Relaxed structures: Sc8SiAs3Te4

One point defect at a time was put into Sc8SiAs3Te4: As-on-Sc antisite (next to 3 As and 3 Te); As vacancy; Si-on-Te antisite (site 2 of 2). The perfect cell has 32 atoms. Its lattice was held, and the atoms relaxed.

Sc8SiAs3Te4 (R-3m), relaxed in r2SCAN:
{"group": "R-3m", "cell": {"a": 7.972, "c": 20.031}, "sites": [["As", "9e", 0, 0.5, 0], ["Sc", "6c", 0, 0, 0.2619], ["Sc", "18h", 0.0046, 0.5023, 0.7382], ["Si", "3a", 0, 0, 0], ["Te", "3b", 0, 0, 0.5], ["Te", "9d", 0, 0.5, 0.5]]}

Sc8SiAs3Te4 (R-3m), relaxed in PBEsol:
{"group": "R-3m", "cell": {"a": 7.867, "c": 19.781}, "sites": [["As", "9e", 0, 0.5, 0], ["Sc", "6c", 0, 0, 0.2615], ["Sc", "18h", 0.0039, 0.5019, 0.7387], ["Si", "3a", 0, 0, 0], ["Te", "3b", 0, 0, 0.5], ["Te", "9d", 0, 0.5, 0.5]]}

A neutral As-on-Sc antisite (next to 3 As and 3 Te) in Sc8SiAs3Te4 (R-3m), 32-atom cell, relaxed in r2SCAN:
{"group": "R3m", "cell": {"a": 7.972, "c": 40.063}, "sites": [["As", "3a", 0, 0, 0.8482], ["As", "9b", 0.1672, 0.3343, 0.3339], ["As", "9b", 0.181, 0.362, 0.8343], ["Sc", "3a", 0, 0, 0.1253], ["Sc", "3a", 0, 0, 0.3684], ["Sc", "3a", 0, 0, 0.6302], ["Sc", "9b", 0.0054, 0.5027, 0.6309], ["Sc", "9b", 0.1696, 0.3392, 0.7029], ["Sc", "9b", 0.17, 0.3399, 0.4659], ["Sc", "9b", 0.1716, 0.3431, 0.2053], ["Si", "3a", 0, 0, 0.0008], ["Si", "3a", 0, 0, 0.5005], ["Te", "3a", 0, 0, 0.2511], ["Te", "3a", 0, 0, 0.7499], ["Te", "9b", 0.1678, 0.3356, 0.585], ["Te", "9b", 0.171, 0.3421, 0.0836]]}

A neutral As-on-Sc antisite (next to 3 As and 3 Te) in Sc8SiAs3Te4 (R-3m), 32-atom cell, relaxed in PBEsol:
{"group": "R3m", "cell": {"a": 7.867, "c": 39.563}, "sites": [["As", "3a", 0, 0, 0.8504], ["As", "9b", 0.168, 0.336, 0.3337], ["As", "9b", 0.1804, 0.3609, 0.8345], ["Sc", "3a", 0, 0, 0.1247], ["Sc", "3a", 0, 0, 0.368], ["Sc", "3a", 0, 0, 0.6296], ["Sc", "9b", 0.0039, 0.5019, 0.6308], ["Sc", "9b", 0.1693, 0.3386, 0.7032], ["Sc", "9b", 0.1694, 0.3389, 0.4658], ["Sc", "9b", 0.1721, 0.3441, 0.2056], ["Si", "3a", 0, 0, 0.0008], ["Si", "3a", 0, 0, 0.5006], ["Te", "3a", 0, 0, 0.2509], ["Te", "3a", 0, 0, 0.7502], ["Te", "9b", 0.1704, 0.3408, 0.5845], ["Te", "9b", 0.172, 0.344, 0.0836]]}

A neutral As vacancy in Sc8SiAs3Te4 (R-3m), 32-atom cell, relaxed in r2SCAN:
{"group": "C2/m", "cell": {"a": 13.808, "b": 7.972, "c": 14.125, "beta": 109.02}, "sites": [["As", "2b", 0, 0.5, 0], ["As", "4e", 0.25, 0.25, 0], ["As", "4f", 0.25, 0.25, 0.5], ["Sc", "4i", 0.1285, 0, 0.8927], ["Sc", "4i", 0.1291, 0.5, 0.3945], ["Sc", "4i", 0.1302, 0.5, 0.8921], ["Sc", "4i", 0.1349, 0, 0.3917], ["Sc", "8j", 0.1179, 0.2471, 0.1081], ["Sc", "8j", 0.1193, 0.2576, 0.6072], ["Si", "2a", 0, 0, 0], ["Si", "2d", 0, 0.5, 0.5], ["Te", "4i", 0.2482, 0, 0.7481], ["Te", "4i", 0.2492, 0.5, 0.7488], ["Te", "8j", 0, 0.2483, 0.2517]]}

A neutral As vacancy in Sc8SiAs3Te4 (R-3m), 32-atom cell, relaxed in PBEsol:
{"group": "C2/m", "cell": {"a": 13.626, "b": 7.867, "c": 13.948, "beta": 109.0}, "sites": [["As", "2b", 0, 0.5, 0], ["As", "4e", 0.25, 0.25, 0], ["As", "4f", 0.25, 0.25, 0.5], ["Sc", "4i", 0.1287, 0, 0.892], ["Sc", "4i", 0.1293, 0.5, 0.3936], ["Sc", "4i", 0.1301, 0.5, 0.8915], ["Sc", "4i", 0.1338, 0, 0.3914], ["Sc", "8j", 0.1185, 0.2474, 0.1088], ["Sc", "8j", 0.1191, 0.2556, 0.6076], ["Si", "2a", 0, 0, 0], ["Si", "2d", 0, 0.5, 0.5], ["Te", "4i", 0.2485, 0, 0.7484], ["Te", "4i", 0.2489, 0.5, 0.7482], ["Te", "8j", 0, 0.2486, 0.7485]]}

A neutral Si-on-Te antisite (site 2 of 2) in Sc8SiAs3Te4 (R-3m), 32-atom cell, relaxed in r2SCAN:
{"group": "C2/m", "cell": {"a": 13.808, "b": 7.972, "c": 14.125, "beta": 109.02}, "sites": [["As", "4i", 0.2477, 0.5, 0.2427], ["As", "8j", 0.0006, 0.2505, 0.7511], ["Sc", "4i", 0.1121, 0, 0.8705], ["Sc", "4i", 0.1205, 0.5, 0.3537], ["Sc", "4i", 0.1209, 0, 0.3559], ["Sc", "4i", 0.1221, 0.5, 0.8593], ["Sc", "8j", 0.1226, 0.2333, 0.1305], ["Sc", "8j", 0.1345, 0.2502, 0.6461], ["Si", "2a", 0, 0, 0], ["Si", "4i", 0.2494, 0, 0.2484], ["Te", "2b", 0, 0.5, 0], ["Te", "2c", 0, 0, 0.5], ["Te", "2d", 0, 0.5, 0.5], ["Te", "4e", 0.25, 0.25, 0], ["Te", "4f", 0.25, 0.25, 0.5]]}

A neutral Si-on-Te antisite (site 2 of 2) in Sc8SiAs3Te4 (R-3m), 32-atom cell, relaxed in PBEsol:
{"group": "C2/m", "cell": {"a": 13.626, "b": 7.867, "c": 13.948, "beta": 109.0}, "sites": [["As", "4i", 0.2474, 0.5, 0.2417], ["As", "8j", 0.0006, 0.2504, 0.7512], ["Sc", "4i", 0.113, 0, 0.8701], ["Sc", "4i", 0.1206, 0.5, 0.3543], ["Sc", "4i", 0.1208, 0, 0.3566], ["Sc", "4i", 0.1219, 0.5, 0.86], ["Sc", "8j", 0.1229, 0.235, 0.1305], ["Sc", "8j", 0.1341, 0.2499, 0.6453], ["Si", "2a", 0, 0, 0], ["Si", "4i", 0.2493, 0, 0.2483], ["Te", "2b", 0, 0.5, 0], ["Te", "2c", 0, 0, 0.5], ["Te", "2d", 0, 0.5, 0.5], ["Te", "4e", 0.25, 0.25, 0], ["Te", "4f", 0.25, 0.25, 0.5]]}
